NbCr3C4 (Pm-3m)

This crystal was derived from NbC (Fm-3m) by replacing 75% of the Nb by Cr in an ordered pattern.

r2SCAN: meta-GGA DFT (our DFT code), gave the structure
HSE06: hybrid DFT (our DFT code), relaxed for itself
PBEsol: plane-wave DFT (our DFT code), relaxed for itself

Computing times, on virtual CPUs of a shared AMD EPYC server
Method | k-points | One run
r2SCAN (our DFT code) | 9×9×9 | 31 s on 1 CPU
r2SCAN (VASP) | 9×9×9 | not given
PBEsol (our DFT code) | 9×9×9 | 34 s on 1 CPU
r2SCAN+SOC (VASP) | 9×9×9 | not given
HSE06 (our DFT code) | 7×7×7 | 34 s on 6 CPUs
HISS (our DFT code) | 7×7×7 | 34 s on 6 CPUs
RPA@PBEsol (VASP) | n/a | not given
PBEsol+DMFT (w2dynamics) | 16×16×16 | not given
One run is the wall time to compute the 8-atom cell from scratch, at fixed geometry with those k-points, plus any analysis of its bands, orbitals and charges, which differs between methods. The RPA's time for a cell covers about twenty starts of its program, on the primitive cell and several k-meshes, which count as one run. DMFT's k-points and times are for primitive cells, which can have fewer atoms, and one run covers its bands and all the iterations of its loop.

A machine-learned potential finds that this structure, once disturbed, distorts and gains at least 17 meV per atom. r2SCAN tends to overstate a metal's moments. The formation energy's elemental references include diamond-cubic C. HSE06 tends to make a metal's bands too wide and its moments too large, so a GGA is often nearer to measurement. The density of states is a broadened average over interpolated bands, and can be 20% or more from the value at the Fermi level itself. Bulk NbCr3C4 was computed with parallel spins. At its relaxed geometry under PBEsol, the lower of two antiparallel starts ends within 15 meV per magnetic atom, so the true order is left open. That test may not hold for r2SCAN, which finds much larger moments.

The crystal is cubic (Pm-3m). Its primitive cell in POSCAR format:
NbCr3C4
1.0
0 -4.2714 0
-4.2714 0 0
0 0 -4.2714
C Cr Nb
4 3 1
Direct
0.5 0.5 0.5
0.5 0 0
0 0.5 0
0 0 0.5
0 0 0
0 0.5 0.5
0.5 0 0.5
0.5 0.5 0

At 0 K, r2SCAN finds no imaginary vibration at the zone centre, though the machine-learned potential SevenNet-0 finds it unstable, with imaginary vibration at the zone centre (down to 177i cm⁻¹). The RPA's numerical error is about 5 meV per atom in a crystal with a clear gap and 15 in one without (40 in a magnetic metal), or at times three times that, so it doesn't resolve smaller differences. Its formation energies count from magnetic elements whose own energies can be 0.1 to 0.2 eV per atom off. In RPA@PBEsol (VASP), at the r2SCAN geometry and so with some strain energy, this crystal's formation energy from the elements is 0.018 eV/atom.

Property | r2SCAN | HSE06 | PBEsol
Formation energy (eV/atom) | −0.080 | 0.071 | 0.022
Spin moment per atom (μB) | 0.80 | 0.86 | 0.47
Volume per atom (Å³) | 9.74 | 9.73 | 9.16
Bulk modulus (GPa) | n/a | 260 | 250
Density of states within 0.4 eV of E_F (states/eV per atom) | 0.55 | 0.24 | 0.87

It has no band gap in r2SCAN, and the states at the Fermi level are mainly Cr d. It has none in HSE06 or HISS either. Dynamical mean-field theory (PBEsol+DMFT in w2dynamics; U = 4.5 eV and J = 0.7 eV on Cr d; U = 3 eV and J = 0.48 eV on Nb d) describes the paramagnet at 600 K. Such results depend on U and J. The paramagnet is a metal whose quasiparticles are damped, so its mass enhancement is rough. It has a mass enhancement of 2.4 and unscreened d moments of up to 1.2 μB.